Relaxed structures: HfTiN2

Films of HfTiN2 with (001) faces were cut to different thicknesses. Each has the bulk's composition, and bare surfaces. Indices refer to the conventional cell of the ordered crystal (Pmmn). On the hexagonal axes of the simpler crystal in which Ti and Hf aren't told apart, (001) is of the type {10-10}. The in-plane lattice was held at the bulk's, and all atoms relaxed.

HfTiN2 (Pmmn), relaxed in r2SCAN+D3(BJ)-ATM:
{"group": "Pmmn", "origin": 2, "cell": {"a": 3.045, "b": 5.276, "c": 5.239}, "sites": [["Hf", "2b", 0.25, 0.75, 0.9145], ["N", "4e", 0.25, 0.5022, 0.2595], ["Ti", "2a", 0.25, 0.25, 0.5836]]}

The (001) surface of HfTiN2 (Pmmn), 5.3 Å film, relaxed in PBE:
8
Lattice="3.0661 0 0 0 5.3069 0 0 0 17.3669" pbc="T T F"
Hf 0 2.653 6.763
N 1.533 1.298 7.373
N 1.533 4.009 7.373
Ti 0 0 8.13
Ti 1.533 2.653 9.237
N 0 1.355 9.994
N 0 3.952 9.994
Hf 1.533 0 10.604

The (001) surface of HfTiN2 (Pmmn), 5.3 Å film, relaxed in r2SCAN+D3(BJ)-ATM:
8
Lattice="3.0449 0 0 0 5.2763 0 0 0 17.3669" pbc="T T F"
Hf 0 2.638 6.771
N 1.522 1.294 7.385
N 1.522 3.982 7.385
Ti 0 0 8.142
Ti 1.522 2.638 9.225
N 0 1.344 9.982
N 0 3.932 9.982
Hf 1.522 0 10.596

The (001) surface of HfTiN2 (Pmmn), 10.5 Å film, relaxed in PBE:
16
Lattice="3.0661 0 0 0 5.3069 0 0 0 22.6409" pbc="T T F"
Hf 0 2.653 6.717
N 1.533 1.294 7.383
N 1.533 4.013 7.383
Ti 0 0 8.163
Ti 1.533 2.653 9.135
N 0 1.337 9.959
N 0 3.97 9.959
Hf 1.533 0 10.843
Hf 0 2.653 11.798
N 1.533 1.317 12.682
N 1.533 3.99 12.682
Ti 0 0 13.506
Ti 1.533 2.653 14.478
N 0 1.36 15.258
N 0 3.947 15.258
Hf 1.533 0 15.924

The (001) surface of HfTiN2 (Pmmn), 10.5 Å film, relaxed in r2SCAN+D3(BJ)-ATM:
16
Lattice="3.0449 0 0 0 5.2763 0 0 0 22.6409" pbc="T T F"
Hf 0 2.638 6.744
N 1.522 1.288 7.413
N 1.522 3.988 7.413
Ti 0 0 8.185
Ti 1.522 2.638 9.146
N 0 1.327 9.969
N 0 3.949 9.969
Hf 1.522 0 10.848
Hf 0 2.638 11.792
N 1.522 1.311 12.671
N 1.522 3.965 12.671
Ti 0 0 13.495
Ti 1.522 2.638 14.456
N 0 1.35 15.228
N 0 3.927 15.228
Hf 1.522 0 15.897

The (001) surface of HfTiN2 (Pmmn), 15.8 Å film, relaxed in PBE:
24
Lattice="3.0661 0 0 0 5.3069 0 0 0 27.9149" pbc="T T F"
Hf 0 2.653 6.719
N 1.533 1.294 7.384
N 1.533 4.013 7.384
Ti 0 0 8.166
Ti 1.533 2.653 9.139
N 0 1.332 9.953
N 0 3.975 9.953
Hf 1.533 0 10.855
Hf 0 2.653 11.78
N 1.533 1.311 12.686
N 1.533 3.996 12.686
Ti 0 0 13.521
Ti 1.533 2.653 14.394
N 0 1.343 15.229
N 0 3.964 15.229
Hf 1.533 0 16.135
Hf 0 2.653 17.06
N 1.533 1.321 17.962
N 1.533 3.986 17.962
Ti 0 0 18.776
Ti 1.533 2.653 19.749
N 0 1.36 20.531
N 0 3.947 20.531
Hf 1.533 0 21.195

The (001) surface of HfTiN2 (Pmmn), 15.8 Å film, relaxed in r2SCAN+D3(BJ)-ATM:
24
Lattice="3.0449 0 0 0 5.2763 0 0 0 27.9149" pbc="T T F"
Hf 0 2.638 6.763
N 1.522 1.288 7.431
N 1.522 3.988 7.431
Ti 0 0 8.206
Ti 1.522 2.638 9.169
N 0 1.322 9.98
N 0 3.954 9.98
Hf 1.522 0 10.879
Hf 0 2.638 11.792
N 1.522 1.306 12.694
N 1.522 3.971 12.694
Ti 0 0 13.52
Ti 1.522 2.638 14.395
N 0 1.333 15.221
N 0 3.944 15.221
Hf 1.522 0 16.123
Hf 0 2.638 17.036
N 1.522 1.316 17.935
N 1.522 3.96 17.935
Ti 0 0 18.746
Ti 1.522 2.638 19.709
N 0 1.35 20.484
N 0 3.926 20.484
Hf 1.522 0 21.151
